Relaxed structures: AlGa3S2Se4

In AlGa3S2Se4, every Ga atom was replaced by In or Sb. Each began in the structure of AlGa3S2Se4, and the atoms and the lattice relaxed within its symmetry.

AlGa3S2Se4 (Cm), relaxed in HSE06:
{"group": "Cm", "cell": {"a": 13.299, "b": 7.025, "c": 6.993, "beta": 121.51}, "sites": [["Al", "2a", 0.0009, 0, 0.2352], ["Ga", "2a", 0.499, 0.5, 0.762], ["Ga", "4b", 0.2505, 0.2627, 0.2509], ["S", "2a", 0.1081, 0, 0.6055], ["S", "2a", 0.361, 0, 0.3622], ["Se", "2a", 0.2851, 0.5, 0.5405], ["Se", "2a", 0.2886, 0.5, 0.035], ["Se", "4b", 0.0365, 0.2536, 0.0373]]}

AlIn3S2Se4 (Cm), relaxed in PBEsol:
{"group": "Cm", "cell": {"a": 13.49, "b": 7.396, "c": 7.195, "beta": 118.74}, "sites": [["Al", "2a", 0.4982, 0.5, 0.2219], ["In", "2a", 0.4963, 0.5, 0.7519], ["In", "4b", 0.252, 0.2588, 0.2623], ["S", "2a", 0.1073, 0, 0.5705], ["S", "2a", 0.3748, 0, 0.3766], ["Se", "2a", 0.2761, 0.5, 0.5524], ["Se", "2a", 0.2952, 0.5, 0.0387], ["Se", "4b", 0.0324, 0.2533, 0.0402]]}

AlIn3S2Se4 (Cm), relaxed in r2SCAN:
{"group": "Cm", "cell": {"a": 13.586, "b": 7.465, "c": 7.264, "beta": 118.97}, "sites": [["Al", "2a", 0.498, 0.5, 0.2209], ["In", "2a", 0.4966, 0.5, 0.7518], ["In", "4b", 0.2523, 0.2591, 0.2626], ["S", "2a", 0.1047, 0, 0.5673], ["S", "2a", 0.3732, 0, 0.3761], ["Se", "2a", 0.277, 0.5, 0.5499], ["Se", "2a", 0.2962, 0.5, 0.0435], ["Se", "4b", 0.0333, 0.2495, 0.041]]}

AlSb3S2Se4 (Cm), unstable to distortion according to a learned potential, relaxed in PBEsol (doubtful: two programs disagree under PBEsol):
{"group": "Cm", "cell": {"a": 12.951, "b": 7.249, "c": 8.012, "beta": 110.45}, "sites": [["Al", "2a", 0.4791, 0.5, 0.1844], ["S", "2a", 0.1116, 0, 0.4525], ["S", "2a", 0.313, 0, 0.2232], ["Sb", "2a", 0.0655, 0, 0.8232], ["Sb", "4b", 0.2215, 0.2574, 0.3187], ["Se", "2a", 0.285, 0.5, 0.0972], ["Se", "2a", 0.3662, 0.5, 0.6336], ["Se", "4b", 0.0267, 0.2594, 0.0326]]}

AlSb3S2Se4 (Cm), unstable to distortion according to a learned potential, relaxed in r2SCAN (doubtful: two programs disagree under PBEsol):
{"group": "Cm", "cell": {"a": 13.018, "b": 7.414, "c": 8.422, "beta": 110.63}, "sites": [["Al", "2a", 0.4785, 0.5, 0.1813], ["S", "2a", 0.1103, 0, 0.4357], ["S", "2a", 0.3139, 0, 0.2269], ["Sb", "2a", 0.0607, 0, 0.8265], ["Sb", "4b", 0.2192, 0.2505, 0.3101], ["Se", "2a", 0.2871, 0.5, 0.1068], ["Se", "2a", 0.3688, 0.5, 0.6413], ["Se", "4b", 0.0296, 0.2525, 0.039]]}

AlIn3S2Se4 (Cm), held on the lattice of AlGa3S2Se4, relaxed in HSE06 (doubtful: two programs disagree under PBEsol):
{"group": "Cm", "cell": {"a": 13.299, "b": 7.026, "c": 6.994, "beta": 121.51}, "sites": [["Al", "2a", 0.4964, 0.5, 0.22], ["In", "2a", 0.4961, 0.5, 0.7459], ["In", "4b", 0.2525, 0.2547, 0.2614], ["S", "2a", 0.1169, 0, 0.5863], ["S", "2a", 0.3912, 0, 0.3963], ["Se", "2a", 0.2713, 0.5, 0.5541], ["Se", "2a", 0.287, 0.5, 0.0232], ["Se", "4b", 0.0265, 0.263, 0.034]]}

AlIn3S2Se4 (Cm), held on the lattice of AlGa3S2Se4, relaxed in PBEsol (doubtful: two programs disagree under PBEsol):
{"group": "Cm", "cell": {"a": 13.158, "b": 6.967, "c": 6.935, "beta": 121.62}, "sites": [["Al", "2a", 0.4962, 0.5, 0.2193], ["In", "2a", 0.4961, 0.5, 0.7445], ["In", "4b", 0.253, 0.2535, 0.263], ["S", "2a", 0.1212, 0, 0.5899], ["S", "2a", 0.3965, 0, 0.4019], ["Se", "2a", 0.2685, 0.5, 0.5565], ["Se", "2a", 0.284, 0.5, 0.0169], ["Se", "4b", 0.0242, 0.2674, 0.0308]]}

AlIn3S2Se4 (Cm), held on the lattice of AlGa3S2Se4, relaxed in r2SCAN (doubtful: two programs disagree under PBEsol):
{"group": "Cm", "cell": {"a": 13.237, "b": 7.013, "c": 6.987, "beta": 121.75}, "sites": [["Al", "2a", 0.496, 0.5, 0.2189], ["In", "2a", 0.4963, 0.5, 0.7449], ["In", "4b", 0.2529, 0.2537, 0.2628], ["S", "2a", 0.119, 0, 0.5872], ["S", "2a", 0.3947, 0, 0.4], ["Se", "2a", 0.2696, 0.5, 0.5539], ["Se", "2a", 0.2854, 0.5, 0.0219], ["Se", "4b", 0.0251, 0.2638, 0.0322]]}
